PbCd4S5 (Imm2)

This crystal was derived from PbCd4Te5 (Imm2) by replacing Te by S.

HSE06: hybrid DFT (VASP), gave the structure
r2SCAN: meta-GGA DFT (VASP), relaxed for itself
PET-MAD-S 1.6: machine-learned potential, relaxed for itself
mTASK: meta-GGA DFT (VASP), at the HSE06 geometry

Computing times, on virtual CPUs of a shared Intel Xeon server
Method | k-points | One run
HSE06 (VASP) | 3×3×3 | 6.6 min on 12 CPUs
r2SCAN (VASP) | 6×6×6 | 4.4 min on 6 CPUs
mTASK (VASP) | 6×6×6 | 6.2 min on 2 CPUs
mBJ (VASP) | 6×6×6 | 7.3 min on 2 CPUs
DSH (VASP) | 4×4×4 | 24 min on 16 CPUs
PET-MAD-S 1.6 | n/a | under 1 s on 1 CPU
One run is the wall time to compute the 10-atom cell from scratch, at fixed geometry with those k-points, plus any analysis of its bands, orbitals and charges, which differs between methods. One run of DSH (VASP) leaves out the run for its permittivity. Semilocal runs correct the energies, forces and stresses of HSE06 (VASP) for a coarse k-mesh, and a single run's time leaves them out.

Spin-orbit coupling is left out of the properties listed below, though the crystal holds Pb. The formation energy's elemental references include the S8 molecule. mTASK is a more strongly nonlocal form of the meta-GGA TASK, made for the gaps of low-dimensional materials. The HSE06 k-mesh is coarse, which can put its gap about 0.1 eV off.

Property | Method and value
Band gap (eV) | HSE06 gives 2.35, r2SCAN gives 1.90, mTASK gives 2.97
Formation energy (eV/atom) | HSE06 gives −0.647, r2SCAN gives −0.709, PET-MAD-S 1.6 gives −0.739
Volume per atom (Å³) | HSE06 gives 27.31, r2SCAN gives 27.19, PET-MAD-S 1.6 gives 27.07
Harmonic-mean electron mass (m_e) | r2SCAN gives 0.694, mTASK gives 0.513
Harmonic-mean hole mass (m_e) | r2SCAN gives 2.56, mTASK gives 2.06

In HSE06 the gap is indirect; the conduction edge is mainly Cd s, S s and S p.

At 0 K, PET-MAD-S 1.6 finds almost no stiffness against one strain.

data_PbCd4S5
_symmetry_space_group_name_H-M 'Imm2'
_symmetry_Int_Tables_number 44
_cell_length_a 4.204
_cell_length_b 21.732
_cell_length_c 5.978
_cell_angle_alpha 90
_cell_angle_beta 90
_cell_angle_gamma 90
loop_
_atom_site_label
_atom_site_fract_x
_atom_site_fract_y
_atom_site_fract_z
Cd1 0 0.2057 0.0056
Cd2 0 0.3932 0.9988
S1 0 0.5 0.1948
S2 0 0.1119 0.2603
S3 0 0.3001 0.2608
Pb1 0 0 0.0016

Cd has 4 S at 2.54 to 2.60 Å; Pb has 4 S at 2.79 to 2.88 Å.